Relaxed structures: HfSiO4

A uniaxial stress strained HfSiO4 along [001]. Positive strain is tensile. Indices refer to the conventional cell of the ordered crystal (Cmmm). The atoms and the rest of the lattice relaxed, so that the only stress is the imposed one.

HfSiO4 (Cmmm), -1.5% uniaxial strain along [001], relaxed in PBE (VASP):
{"group": "Cmmm", "cell": {"a": 6.419, "b": 6.572, "c": 2.927}, "sites": [["Hf", "2b", 0, 0.5, 0], ["O", "4h", 0.221, 0.5, 0.5], ["O", "4i", 0, 0.1784, 0], ["Si", "2d", 0, 0, 0.5]]}

HfSiO4 (Cmmm), -0.75% uniaxial strain along [001], relaxed in PBE (VASP):
{"group": "Cmmm", "cell": {"a": 6.395, "b": 6.567, "c": 2.949}, "sites": [["Hf", "2b", 0, 0.5, 0], ["O", "4h", 0.2207, 0.5, 0.5], ["O", "4i", 0, 0.1785, 0], ["Si", "2d", 0, 0, 0.5]]}

HfSiO4 (Cmmm), +0.75% uniaxial strain along [001], relaxed in PBE (VASP):
{"group": "Cmmm", "cell": {"a": 6.348, "b": 6.559, "c": 2.994}, "sites": [["Hf", "2b", 0, 0.5, 0], ["O", "4h", 0.2203, 0.5, 0.5], ["O", "4i", 0, 0.1789, 0], ["Si", "2d", 0, 0, 0.5]]}

HfSiO4 (Cmmm), +1.5% uniaxial strain along [001], relaxed in PBE (VASP):
{"group": "Cmmm", "cell": {"a": 6.324, "b": 6.555, "c": 3.016}, "sites": [["Hf", "2b", 0, 0.5, 0], ["O", "4h", 0.2201, 0.5, 0.5], ["O", "4i", 0, 0.179, 0], ["Si", "2d", 0, 0, 0.5]]}

HfSiO4 (Cmmm), +1.5% uniaxial strain along [001], other dimensions held, relaxed in PBE (VASP):
{"group": "Cmmm", "cell": {"a": 6.371, "b": 6.563, "c": 3.016}, "sites": [["Hf", "2b", 0, 0.5, 0], ["O", "4h", 0.2199, 0.5, 0.5], ["O", "4i", 0, 0.1788, 0], ["Si", "2d", 0, 0, 0.5]]}
